Relaxed structures: ZrSSe

Sheets with different numbers of (100) layers were taken from layered ZrSSe, stacked as in the bulk. Indices refer to the conventional cell of the ordered crystal (C2/m). On the hexagonal axes of the simpler crystal in which S and Se aren't told apart, (100) is of the type {0001}. Each sheet stands free in vacuum, and its atoms and in-plane lattice relaxed.

A sheet of ZrSSe (C2/m), 1 layer, relaxed in r2SCAN+D3(BJ):
6
Lattice="6.4633 0 0 0 3.7364 0 0 0 16.2571" pbc="T T F"
Se 2.16 0 6.522
S 5.381 1.868 6.729
Zr 0 0 8.129
Zr 3.232 1.868 8.129
S 1.083 1.868 9.528
Se 4.303 0 9.735

A sheet of ZrSSe (C2/m), 1 layer, relaxed in PBE+D3(BJ):
6
Lattice="6.4003 0 0 0 3.7026 0 0 0 16.2571" pbc="T T F"
Se 2.139 0 6.496
S 5.329 1.851 6.708
Zr 0 0 8.129
Zr 3.2 1.851 8.129
S 1.071 1.851 9.549
Se 4.261 0 9.761

A sheet of ZrSSe (C2/m), 2 layers, relaxed in r2SCAN+D3(BJ):
12
Lattice="6.4562 0 0 0 3.7318 0 0 0 22.1732" pbc="T T F"
Se 2.16 0 6.433
S 5.388 1.866 6.65
Zr 3.235 1.866 8.038
Zr 0.011 0 8.053
S 1.095 1.866 9.456
Se 4.299 0 9.643
Se 5.478 1.866 12.53
S 2.226 0 12.718
Zr 0.086 0 14.135
Zr 3.311 1.866 14.121
S 4.389 0 15.524
Se 1.161 1.866 15.74

A sheet of ZrSSe (C2/m), 2 layers, relaxed in PBE+D3(BJ):
12
Lattice="6.3878 0 0 0 3.6945 0 0 0 22.1732" pbc="T T F"
Se 2.133 0 6.471
S 5.33 1.847 6.694
Zr 0.009 0 8.119
Zr 3.198 1.847 8.106
S 1.08 1.847 9.546
Se 4.25 0 9.733
Se 5.424 1.847 12.44
S 2.206 0 12.627
Zr 0.089 0 14.068
Zr 3.277 1.847 14.054
S 4.344 0 15.479
Se 1.153 1.847 15.702
